Relaxed structures: AuAg3

The crystal structure of AuAg3 was changed from R-3m to P63/mmc or Pm-3m. The composition was held, and the atoms and the lattice relaxed within each structure's symmetry.

AuAg3 (P63/mmc), relaxed in PBEsol (VASP):
{"group": "P6_3/mmc", "cell": {"a": 5.728, "c": 4.714}, "sites": [["Ag", "6h", 0.1666, 0.3332, 0.25], ["Au", "2d", "1/3", "2/3", 0.75]]}
